Crystal record: AcZnPO (P4/nmm)

The starting structure is a calculated one from the Open Quantum Materials Database.

HSE06: hybrid DFT (our DFT code), gave the structure
r2SCAN: meta-GGA DFT (our DFT code), relaxed for itself
PBEsol+U: plane-wave DFT (VASP; U = 7.5 eV on Zn d), at the HSE06 geometry
SevenNet-l3i5: machine-learned potential, relaxed for itself

Computing times, on virtual CPUs of a shared AMD EPYC server
Method | k-points | One run
HSE06 (our DFT code) | 6×6×3 | 52 s on 4 CPUs
HSE06 (VASP) | 4×4×2 | not given
r2SCAN (our DFT code) | 6×6×3 | 44 s on 1 CPU
PBEsol+U (VASP) | 6×6×3 | not given
r2SCAN+D3(BJ) (our DFT code) | 6×6×3 | 52 s on 1 CPU
mBEEF (VASP) | 6×6×3 | not given
HISS (our DFT code) | 4×4×2 | 1.8 min on 1 CPU
SevenNet-l3i5 | n/a | under 1 s on 1 CPU
One run is the wall time to compute the 8-atom cell from scratch, at fixed geometry with those k-points, plus any analysis of its bands, orbitals and charges, which differs between methods. Semilocal runs correct the energies, forces and stresses of HSE06 (VASP) and HISS (our DFT code) for a coarse k-mesh, and a single run's time leaves them out.

Spin-orbit coupling is left out of the properties listed below, though the crystal holds Ac. The formation energy's elemental references include orthorhombic P.

The crystal is tetragonal (P4/nmm). Its primitive cell in POSCAR format:
AcZnPO
1.0
4.1186 0 0
0 4.1186 0
0 0 9.185
O P Zn Ac
2 2 2 2
Direct
0 0 0.5
0.5 0.5 0.5
0.5 0 0.8449
0 0.5 0.1551
0 0 0
0.5 0.5 0
0.5 0 0.3573
0 0.5 0.6427

Ac has 4 O at 2.44 Å.

At 0 K, PBEsol in our DFT code finds no imaginary vibration at the zone centre.

Property | Method and value
Band gap (eV) | HSE06 gives 1.29, r2SCAN gives 0.75, PBEsol+U gives 0.67
Formation energy (eV/atom) | HSE06 gives −1.977, r2SCAN gives −2.062, SevenNet-l3i5 gives −1.895
Volume per atom (Å³) | HSE06 gives 19.48, r2SCAN gives 19.45, SevenNet-l3i5 gives 18.41
Bulk modulus (GPa) | SevenNet-l3i5 gives 98
Harmonic-mean electron mass (m_e) | r2SCAN gives 0.246, PBEsol+U gives 0.238
Harmonic-mean hole mass (m_e) | r2SCAN gives 0.41, PBEsol+U gives 0.40
Shear modulus (GPa) | SevenNet-l3i5 gives 34
Debye temperature from elasticity (K) | SevenNet-l3i5 gives 268

In HSE06 the gap is direct; the valence edge is mainly P p; the conduction edge is mainly Zn s. PBEsol in our DFT code disagrees on the band gap, giving 0.33 eV.